Triclinic Al2Ga4N2P3As from first principles

This crystal was derived from In6N2P3As (Cm; itself made from InP by substitution) by replacing In by Ga, then replacing 33.3% of the Ga by Al in an ordered pattern.

We optimised the atoms and lattice with plane-wave r2SCAN in VASP. We then ran the hybrid HSE06 (VASP) on the result. For comparison we relaxed it with PBEsol (VASP).

Computing times, on virtual CPUs of a shared Intel Xeon server
Method | k-points | One run
r2SCAN (VASP) | 5×5×5 | 5.2 min on 6 CPUs
PBEsol (VASP) | 5×5×5 | 5.1 min on 2 CPUs
MVS (VASP) | 5×5×5 | 8.2 min on 2 CPUs
HSE06 (VASP) | 3×3×3 | 8.9 min on 16 CPUs
One run is the wall time to compute the 12-atom cell from scratch, at fixed geometry with those k-points, plus any analysis of its bands, orbitals and charges, which differs between methods.

The formation energy's elemental references include orthorhombic P.

Triclinic, P1 (No. 1), with a = 6.287 Å, b = 6.298 Å, c = 6.323 Å, α = 80.7°, β = 71.0°, γ = 60.5°
N (0.699, 0.669, 0.877), (0.380, 0.337, 0.876)
P (0.215, 0.650, 0.368), (0.866, 0.349, 0.372), (0.543, 0.000, 0.376)
As (0.045, 0.997, 0.880)
Al (0.398, 0.609, 0.972), (0.166, 0.999, 0.485)
Ga (0.003, 0.386, 0.979), (0.818, 0.669, 0.541), (0.631, 0.001, 0.982), (0.485, 0.334, 0.541)

Band gap (eV): r2SCAN gives 0.29, HSE06 gives 0.75, PBEsol gives 0.00
Formation energy (eV/atom): r2SCAN gives −0.484, PBEsol gives −0.381
Volume per atom (Å³): r2SCAN gives 17.18, PBEsol gives 17.09

The r2SCAN gap is so narrow that the bands may be crossed or inverted.

At 0 K, the machine-learned potential PET-OMat-S+D3(BJ) finds no imaginary vibration at the zone centre. Its r2SCAN energy of mixing from Ga6N2P3As and Al6N2P3As in the Cm structure is +25 meV/atom.